Relaxed structures: YCI

The amount of N in a sheet of YCI was varied, by putting it in place of one C atom in cells of 24 and 12 atoms. In each cell the atoms and the in-plane lattice relaxed.

A sheet of YCI, relaxed in r2SCAN (VASP):
6
Lattice="3.9096 0 0 -1.9548 3.6456 0 0 0 19.9547" pbc="T T F"
I 1.955 2.153 6.501
Y 0 0.977 8.599
C 0 3.068 9.652
C 1.955 0.578 10.302
Y 1.955 2.668 11.355
I 0 1.492 13.454

N substituting for C in a sheet of YCI, 12.5% N, relaxed in r2SCAN (VASP):
24
Lattice="7.7769 0 0 -3.8885 7.3648 0 0 0 19.9547" pbc="T T F"
I 1.944 2.201 6.535
I 0.013 5.911 6.483
I 3.876 5.911 6.483
I 5.833 2.242 6.606
Y 0.039 0.957 8.64
Y 3.849 0.957 8.64
Y 1.944 4.714 8.606
Y -1.944 4.85 8.608
C 0.018 3.093 9.678
C 3.87 3.093 9.678
C -1.944 6.801 9.711
C 1.944 6.765 9.674
C 5.833 0.595 10.276
N 1.944 0.663 10.28
C -0.006 4.257 10.276
C 3.895 4.257 10.276
Y 1.944 2.573 11.342
Y 5.833 2.655 11.331
Y -0.026 6.379 11.319
Y 3.915 6.379 11.319
I -0.005 1.444 13.45
I 3.893 1.444 13.45
I -1.944 5.145 13.428
I 1.944 5.093 13.369

N substituting for C in a sheet of YCI, 12.5% N, relaxed in PBEsol (GPAW):
24
Lattice="7.6278 0 0 -3.8139 7.2498 0 0 0 19.9547" pbc="T T F"
I 0.009 5.813 6.518
I 3.805 5.813 6.518
I 1.907 2.163 6.553
I 5.721 2.196 6.612
Y 0.032 0.937 8.641
Y 3.782 0.937 8.641
Y 1.907 4.61 8.617
Y -1.907 4.718 8.625
C 0.008 3.041 9.668
C 3.806 3.041 9.668
C -1.907 6.678 9.709
C 1.907 6.657 9.671
N 1.907 0.639 10.276
C 5.721 0.596 10.278
C 0.002 4.203 10.288
C 3.812 4.203 10.288
Y 1.907 2.562 11.319
Y 5.721 2.648 11.327
Y -0.022 6.294 11.32
Y 3.836 6.294 11.32
I 1.907 5.018 13.349
I -0.004 1.431 13.421
I 3.818 1.431 13.421
I -1.907 5.075 13.411

N substituting for C in a sheet of YCI, 12.5% N, relaxed in LDA (SIESTA):
24
Lattice="7.5598 0 0 -3.7799 7.1962 0 0 0 19.9547" pbc="T T F"
I 0.007 5.755 6.54
I 3.773 5.755 6.54
I 1.89 2.135 6.57
I 5.67 2.165 6.624
Y 0.029 0.916 8.644
Y 3.751 0.916 8.644
Y 1.89 4.554 8.62
Y -1.89 4.651 8.631
C 0.002 3.01 9.654
C 3.778 3.01 9.654
C -1.89 6.61 9.71
C 1.89 6.597 9.662
N 1.89 0.645 10.276
C 5.67 0.603 10.288
C 0.006 4.184 10.301
C 3.774 4.184 10.301
Y 1.89 2.569 11.311
Y 5.67 2.651 11.324
Y -0.02 6.264 11.317
Y 3.8 6.264 11.317
I 1.89 4.996 13.334
I -0.002 1.435 13.4
I 3.782 1.435 13.4
I -1.89 5.051 13.394

N substituting for C in a sheet of YCI, 25% N, relaxed in r2SCAN (VASP):
12
Lattice="0 7.3958 0 -3.8701 0 0 0 0 19.9547" pbc="T T F"
I 0 5.966 6.471
I -1.935 2.244 6.623
Y -1.935 4.861 8.616
Y 0 0.939 8.674
C 0 3.088 9.715
C -1.935 6.829 9.712
C 0 4.286 10.232
N -1.935 0.66 10.275
Y -1.935 2.589 11.321
Y 0 6.407 11.289
I 0 1.406 13.441
I -1.935 5.101 13.36

N substituting for C in a sheet of YCI, 25% N, relaxed in PBEsol (GPAW):
12
Lattice="0 7.2674 0 -3.8032 0 0 0 0 19.9547" pbc="T T F"
I 0 5.847 6.51
I -1.902 2.19 6.629
Y -1.902 4.728 8.63
Y 0 0.918 8.671
C 0 3.038 9.688
C -1.902 6.698 9.708
N -1.902 0.641 10.277
C 0 4.219 10.262
Y -1.902 2.574 11.305
Y 0 6.316 11.294
I -1.902 5.028 13.341
I 0 1.406 13.414

N substituting for C in a sheet of YCI, 25% N, relaxed in LDA (SIESTA):
12
Lattice="0 7.2227 0 -3.7684 0 0 0 0 19.9547" pbc="T T F"
I 0 5.801 6.536
I -1.884 2.168 6.644
Y -1.884 4.672 8.637
Y 0 0.903 8.675
C 0 3.011 9.677
C -1.884 6.64 9.708
N -1.884 0.647 10.277
C 0 4.208 10.272
Y -1.884 2.579 11.296
Y 0 6.291 11.292
I -1.884 5.006 13.323
I 0 1.408 13.39
